Relaxed structures: Sc2ZrO

In Sc2ZrO, every Zr atom was replaced by Ti or Hf. Each began in the structure of Sc2ZrO, and the atoms and the lattice relaxed within its symmetry.

Sc2ZrO (P63/mmc), relaxed in vdW-DF3-opt1 (Quantum ESPRESSO):
{"group": "P6_3/mmc", "cell": {"a": 3.147, "c": 15.691}, "sites": [["O", "2a", 0, 0, 0], ["Sc", "4f", "1/3", "2/3", 0.5814], ["Zr", "2c", "1/3", "2/3", 0.25]]}

Sc2ZrO (P63/mmc), relaxed in PBEsol+U (VASP):
{"group": "P6_3/mmc", "cell": {"a": 3.149, "c": 15.692}, "sites": [["O", "2a", 0, 0, 0], ["Sc", "4f", "1/3", "2/3", 0.5812], ["Zr", "2c", "1/3", "2/3", 0.25]]}

Sc2ZrO (P63/mmc), relaxed in HSE06 (our DFT code):
{"group": "P6_3/mmc", "cell": {"a": 3.193, "c": 15.751}, "sites": [["O", "2a", 0, 0, 0], ["Sc", "4f", "1/3", "2/3", 0.5819], ["Zr", "2c", "1/3", "2/3", 0.25]]}

Sc2TiO (P63/mmc), relaxed in PBEsol+U (VASP):
{"group": "P6_3/mmc", "cell": {"a": 3.112, "c": 15.037}, "sites": [["O", "2a", 0, 0, 0], ["Sc", "4f", "1/3", "2/3", 0.5876], ["Ti", "2c", "1/3", "2/3", 0.25]]}

Sc2TiO (P63/mmc), relaxed in r2SCAN (our DFT code):
{"group": "P6_3/mmc", "cell": {"a": 3.123, "c": 15.101}, "sites": [["O", "2a", 0, 0, 0], ["Sc", "4f", "1/3", "2/3", 0.5889], ["Ti", "2c", "1/3", "2/3", 0.25]]}

Sc2TiO (P63/mmc), relaxed in HSE06 (our DFT code):
{"group": "P6_3/mmc", "cell": {"a": 3.121, "c": 15.053}, "sites": [["O", "2a", 0, 0, 0], ["Sc", "4f", "1/3", "2/3", 0.5897], ["Ti", "2c", "1/3", "2/3", 0.25]]}

Sc2HfO (P63/mmc), relaxed in vdW-DF3-opt1 (Quantum ESPRESSO):
{"group": "P6_3/mmc", "cell": {"a": 3.144, "c": 15.488}, "sites": [["Hf", "2c", "1/3", "2/3", 0.25], ["O", "2a", 0, 0, 0], ["Sc", "4f", "1/3", "2/3", 0.5833]]}

Sc2HfO (P63/mmc), relaxed in PBEsol+U (VASP):
{"group": "P6_3/mmc", "cell": {"a": 3.146, "c": 15.484}, "sites": [["Hf", "2c", "1/3", "2/3", 0.25], ["O", "2a", 0, 0, 0], ["Sc", "4f", "1/3", "2/3", 0.5832]]}

Sc2HfO (P63/mmc), relaxed in r2SCAN (our DFT code):
{"group": "P6_3/mmc", "cell": {"a": 3.183, "c": 15.594}, "sites": [["Hf", "2c", "1/3", "2/3", 0.25], ["O", "2a", 0, 0, 0], ["Sc", "4f", "1/3", "2/3", 0.5838]]}

Sc2HfO (P63/mmc), relaxed in HSE06 (our DFT code):
{"group": "P6_3/mmc", "cell": {"a": 3.195, "c": 15.575}, "sites": [["Hf", "2c", "1/3", "2/3", 0.25], ["O", "2a", 0, 0, 0], ["Sc", "4f", "1/3", "2/3", 0.5837]]}

Sc2TiO (P63/mmc), held on the lattice of Sc2ZrO, relaxed in PBEsol (our DFT code):
{"group": "P6_3/mmc", "cell": {"a": 3.146, "c": 15.684}, "sites": [["O", "2a", 0, 0, 0], ["Sc", "4f", "1/3", "2/3", 0.5856], ["Ti", "2c", "1/3", "2/3", 0.25]]}

Sc2TiO (P63/mmc), held on the lattice of Sc2ZrO, relaxed in PBEsol+U (VASP):
{"group": "P6_3/mmc", "cell": {"a": 3.149, "c": 15.692}, "sites": [["O", "2a", 0, 0, 0], ["Sc", "4f", "1/3", "2/3", 0.5858], ["Ti", "2c", "1/3", "2/3", 0.25]]}

Sc2TiO (P63/mmc), held on the lattice of Sc2ZrO, relaxed in r2SCAN (our DFT code):
{"group": "P6_3/mmc", "cell": {"a": 3.188, "c": 15.813}, "sites": [["O", "2a", 0, 0, 0], ["Sc", "4f", "1/3", "2/3", 0.5868], ["Ti", "2c", "1/3", "2/3", 0.25]]}

Sc2TiO (P63/mmc), held on the lattice of Sc2ZrO, relaxed in HSE06 (our DFT code):
{"group": "P6_3/mmc", "cell": {"a": 3.193, "c": 15.755}, "sites": [["O", "2a", 0, 0, 0], ["Sc", "4f", "1/3", "2/3", 0.5881], ["Ti", "2c", "1/3", "2/3", 0.25]]}
